Magnetic moments of GdMn4Zn8 (I4/mmm)

The starting structure is that of NdCr4Al8 (I4/mmm), with Nd replaced by Gd, Cr replaced by Mn, and Al replaced by Zn.

VASP relaxed the atoms and the lattice in PBE+U, with PBE PAW potentials (Mn_pv, Zn, Gd), a 520 eV cutoff, Gaussian smearing of 0.1 eV, U = 6 eV on Gd f and 6×6×6 k-points along the computed cell's own vectors. The spins are collinear and spin–orbit coupling is left out, so no moment has an orbital part. An atom's moment is the part within a sphere round it, so the atoms' moments needn't add up to the cell's. In a test, such moments on V to Ni lay typically 0.2 to 0.4 μB from measured ordered moments. In a test, a search of spin orders like the one below ended with antiparallel spins for three in four known antiferromagnets, and with parallel ones for seven in eight ferromagnets.

Computing times, on virtual CPUs of a shared Intel Xeon server
Method | k-points | Work | Runs | Total CPU time
PBE+U (VASP) | 6×6×6 | 1 cell of 13 atoms, relaxed | 6 | 11 h
A total includes any relaxation, mostly from another method's geometry, and further runs for band edges, spin states, other properties or references, whose cells and meshes can differ.

The PBE+U formation energy is against the pure elements, each relaxed by the same method, and has no fitted corrections. In a test on known compounds, such values lay typically 0.05 eV per atom from measured enthalpies, and over 0.18 in one case of ten. It doesn't show whether the crystal is stable against other compounds.

Net spin moment of the 13-atom cell: PBE+U gives 4.00 μB
Formation energy: PBE+U gives −0.018 eV/atom
Volume: PBE+U gives 15.76 Å³ per atom

In PBE+U the state given has antiparallel spins that don't cancel, and no gap or one of under 0.1 eV. Its spins started with sizes of 4 μB on Mn and 7 μB on Gd. The crystal was first relaxed from a start with the spin of Gd opposed to those of the 3d metals, and two other patterns of signs were then tried at that geometry. The first state is the one given. The nearest other had parallel spins, with a net moment of 19.17 μB for this cell, and lay 34 meV per atom of Gd or Mn above it. An order that wasn't tried may lie lower. The relaxation kept the symmetry of the atoms and their starting spins. Any distortions of under 0.02 Å were then averaged out.

The crystal is tetragonal, I4/mmm (No. 139), with a = 8.775 Å, c = 5.323 Å. These and the sites are of the conventional cell, and the computed one has 13 atoms.

Element | Site | Position | Spin moment in PBE+U (μB)
Mn | 8f | 1/4, 1/4, 1/4 | 2.99
Zn | 8i | 0, 0.3434, 0 | −0.04
Zn | 8j | 0, 0.2230, 1/2 | −0.06
Gd | 2a | 0, 0, 0 | −7.08